Relaxed structures: CsMnVF6

The V and Mn atoms of CsMnVF6 were arranged in different patterns on the sites that they share. All patterns used one cell of 18 atoms with 4 of these sites, and the atoms and the lattice relaxed.

CsMnVF6 (P312), spin-polarized, relaxed in PBEsol (VASP):
{"group": "P312", "cell": {"a": 5.495, "c": 6.316}, "sites": [["Cs", "1a", 0, 0, 0], ["F", "6l", 0.3945, 0.0215, 0.6727], ["Mn", "1d", "1/3", "2/3", 0.5], ["V", "1f", "2/3", "1/3", 0.5]]}

CsMnVF6 (P-31c), spin-polarized, relaxed in PBEsol (VASP):
{"group": "P-31c", "cell": {"a": 5.496, "c": 12.627}, "sites": [["Cs", "2b", 0, 0, 0], ["F", "12i", 0.0215, 0.3946, 0.8364], ["Mn", "2c", "1/3", "2/3", 0.25], ["V", "2d", "1/3", "2/3", 0.75]]}

CsMnVF6 (P-31m), spin-polarized, relaxed in PBEsol (VASP):
{"group": "P-31m", "cell": {"a": 5.462, "c": 12.656}, "sites": [["Cs", "2e", 0, 0, 0.2611], ["F", "6k", 0, 0.3842, 0.0825], ["F", "6k", 0, 0.3969, 0.5908], ["Mn", "2d", "1/3", "2/3", 0.5], ["V", "2c", "1/3", "2/3", 0]]}
